Relaxed structures: In3S4

Biaxial strain was applied to In3S4 in the (001) plane. Positive strain is tensile. The atoms and the rest of the lattice relaxed, so that the only stress is the imposed one.

In3S4 (Fd-3m), -2% biaxial strain in the (001) plane, relaxed in r2SCAN (VASP):
{"group": "I4_1/amd", "origin": 2, "cell": {"a": 7.659, "c": 11.381}, "sites": [["In", "4b", 0, 0.25, 0.375], ["In", "8c", 0, 0, 0], ["S", "16h", 0, 0.0117, 0.763]]}

In3S4 (Fd-3m), -2% biaxial strain in the (001) plane, relaxed in PBEsol (Quantum ESPRESSO):
{"group": "I4_1/amd", "origin": 2, "cell": {"a": 7.621, "c": 11.333}, "sites": [["In", "4b", 0, 0.25, 0.375], ["In", "8c", 0, 0, 0], ["S", "16h", 0, 0.012, 0.7637]]}

In3S4 (Fd-3m), -1% biaxial strain in the (001) plane, relaxed in r2SCAN (VASP):
{"group": "I4_1/amd", "origin": 2, "cell": {"a": 7.737, "c": 11.216}, "sites": [["In", "4b", 0, 0.25, 0.375], ["In", "8c", 0, 0, 0], ["S", "16h", 0, 0.0143, 0.7606]]}

In3S4 (Fd-3m), -1% biaxial strain in the (001) plane, relaxed in PBEsol (Quantum ESPRESSO):
{"group": "I4_1/amd", "origin": 2, "cell": {"a": 7.699, "c": 11.165}, "sites": [["In", "4b", 0, 0.25, 0.375], ["In", "8c", 0, 0, 0], ["S", "16h", 0, 0.0148, 0.7612]]}

In3S4 (Fd-3m), +1% biaxial strain in the (001) plane, relaxed in r2SCAN (VASP):
{"group": "I4_1/amd", "origin": 2, "cell": {"a": 7.893, "c": 10.895}, "sites": [["In", "4b", 0, 0.25, 0.375], ["In", "8c", 0, 0, 0], ["S", "16h", 0, 0.0193, 0.7563]]}

In3S4 (Fd-3m), +1% biaxial strain in the (001) plane, relaxed in PBEsol (Quantum ESPRESSO):
{"group": "I4_1/amd", "origin": 2, "cell": {"a": 7.854, "c": 10.836}, "sites": [["In", "4b", 0, 0.25, 0.375], ["In", "8c", 0, 0, 0], ["S", "16h", 0, 0.0201, 0.7564]]}

In3S4 (Fd-3m), +2% biaxial strain in the (001) plane, relaxed in r2SCAN (VASP):
{"group": "I4_1/amd", "origin": 2, "cell": {"a": 7.972, "c": 10.719}, "sites": [["In", "4a", 0, 0.25, 0.875], ["In", "8d", 0, 0, 0.5], ["S", "16h", 0, 0.0224, 0.2536]]}

In3S4 (Fd-3m), +2% biaxial strain in the (001) plane, relaxed in PBEsol (Quantum ESPRESSO):
{"group": "I4_1/amd", "origin": 2, "cell": {"a": 7.932, "c": 10.655}, "sites": [["In", "4a", 0, 0.25, 0.875], ["In", "8d", 0, 0, 0.5], ["S", "16h", 0, 0.0233, 0.2534]]}

In3S4 (Fd-3m), +2% biaxial strain in the (001) plane, other dimensions held, relaxed in r2SCAN (VASP):
{"group": "I4_1/amd", "origin": 2, "cell": {"a": 7.972, "c": 11.053}, "sites": [["In", "4a", 0, 0.25, 0.875], ["In", "8d", 0, 0, 0.5], ["S", "16h", 0, 0.0204, 0.2576]]}

In3S4 (Fd-3m), +2% biaxial strain in the (001) plane, other dimensions held, relaxed in PBEsol (Quantum ESPRESSO):
{"group": "I4_1/amd", "origin": 2, "cell": {"a": 7.932, "c": 10.998}, "sites": [["In", "4a", 0, 0.25, 0.875], ["In", "8d", 0, 0, 0.5], ["S", "16h", 0, 0.0209, 0.2577]]}
